Orthorhombic Ta6V3Ni3C2 from first principles

The starting structure is Materials Project mp-1218112.

VASP relaxed the atoms and the lattice in PBE, with PBE PAW potentials (C, V_pv, Ni_pv, Ta_pv), a 520 eV cutoff, Gaussian smearing of 0.1 eV and 5×5×5 k-points along the computed cell's own vectors. The spins are collinear and spin–orbit coupling is left out, so no moment has an orbital part. An atom's moment is the part within a sphere round it, so the atoms' moments needn't add up to the cell's.

Computing times, on virtual CPUs of a shared server
Method | k-points | Work | Runs | Total CPU time
PBE (VASP) | 5×5×5 | 1 cell of 28 atoms, relaxed | 5 | 17 h
A total includes any relaxation, mostly from another method's geometry, and further runs for band edges, spin states, other properties or references, whose cells and meshes can differ.

The PBE formation energy is against the pure elements, each relaxed by the same method, and has no fitted corrections. In a test on known compounds, such values lay typically 0.05 eV per atom from measured enthalpies, and over 0.18 in one case of ten. It doesn't show whether the crystal is stable against other compounds.

Property | Method and value
Net spin moment of the 28-atom cell | PBE gives 0.00 μB
Formation energy | PBE gives −0.401 eV/atom
Volume | PBE gives 13.70 Å³ per atom

In PBE the state given has no atom with a moment of 0.1 μB or more, and no gap or one of under 0.1 eV. Its spins started with sizes of 2.5 μB on V and 1.5 μB on Ni. The crystal was first relaxed from a start with parallel spins, and two other patterns of signs were then tried at that geometry. Both ended with much the same moments as the first. An order that wasn't tried may lie lower. The relaxation kept the symmetry of the atoms and their starting spins. Any distortions of under 0.02 Å were then averaged out.

The crystal is orthorhombic, Imm2 (No. 44), with a = 8.138 Å, b = 8.164 Å, c = 11.551 Å. These and the sites are of the conventional cell, and the computed one has 28 atoms.

Element | Site | Position | Spin moment in PBE (μB)
C | 4d | 0, 0.2507, 0.9994 | 0.00
C | 4c | 0.2508, 0, 0.7486 | 0.00
V | 4d | 0, 0.2483, 0.5053 | 0.00
V | 4c | 0.2576, 0, 1/4 | 0.00
V | 4d | 0, 0.1615, 0.2939 | 0.00
Ni | 4c | 0.1567, 0, 0.4542 | 0.00
Ni | 4d | 0, 0.3436, 0.7020 | 0.00
Ni | 4c | 0.3395, 0, 0.0438 | 0.00
Ta | 2a | 0, 0, 0.0692 | 0.00
Ta | 2a | 0, 0, 0.6885 | 0.00
Ta | 8e | 0.3096, 0.3103, 0.3737 | 0.00
Ta | 2b | 1/2, 0, 0.4385 | 0.00
Ta | 2b | 0, 1/2, 0.3177 | 0.00
Ta | 8e | 0.1896, 0.3103, 0.1242 | 0.00